Crystal record: SnPbSi3CGe4 (Cm)

SnPbSi3CGe4 was derived from Sn2Si3CGe4 (Cm; itself made from SiGe by substitution) by replacing 50% of the Sn by Pb in an ordered pattern.

How was it computed?
We optimised the atoms and lattice with plane-wave PBE, keeping the symmetry. For comparison we relaxed it with the machine-learned potential PET-MAD-S 1.6 and r2SCAN.

Computing times, on virtual CPUs of a shared Intel Xeon (Granite Rapids) server
Method | k-points | One run
PBE | 9×6×9 | 3.3 min on 4 CPUs
r2SCAN | 9×6×9 | 2.4 min on 4 CPUs
PET-MAD-S 1.6 | n/a | under 1 s on 1 CPU
One run is the wall time to compute the 10-atom cell from scratch, at fixed geometry with those k-points, plus any analysis of its bands, orbitals and charges, which differs between methods.

The density of states is a broadened average over interpolated bands, and can be 20% or more from the value at the Fermi level itself. The formation energy's elemental references include diamond-cubic C.

Where are the atoms?
data_SnPbSi3CGe4
_symmetry_space_group_name_H-M 'Cm'
_symmetry_Int_Tables_number 8
_cell_length_a 20.871
_cell_length_b 3.891
_cell_length_c 5.677
_cell_angle_alpha 90
_cell_angle_beta 105.02
_cell_angle_gamma 90
loop_
_atom_site_label
_atom_site_fract_x
_atom_site_fract_y
_atom_site_fract_z
C1 0.5149 0 0.7839
Si1 0.0074 0 0.9366
Si2 0.7981 0 0.8182
Si3 0.583 0 0.6138
Ge1 0.9088 0 0.0934
Ge2 0.3028 0 0.5776
Ge3 0.6915 0 0.9126
Ge4 0.081 0 0.3546
Pb1 0.4193 0 0.4396
Sn1 0.1932 0 0.2196

What does the calculation predict?
Formation energy (eV/atom): PBE gives 0.323, PET-MAD-S 1.6 gives 0.316, r2SCAN gives 0.314
Volume per atom (Å³): PBE gives 22.26, PET-MAD-S 1.6 gives 21.58, r2SCAN gives 21.61
Bulk modulus (GPa): PET-MAD-S 1.6 gives 72
Density of states within 0.4 eV of E_F (states/eV per atom): PBE gives 0.19, r2SCAN gives 0.12

It has no band gap in PBE.

What is known of its stability?
At 0 K, PET-MAD-S 1.6 finds no imaginary vibration in a supercell of 80 atoms. In PBE it is unstable against its elements.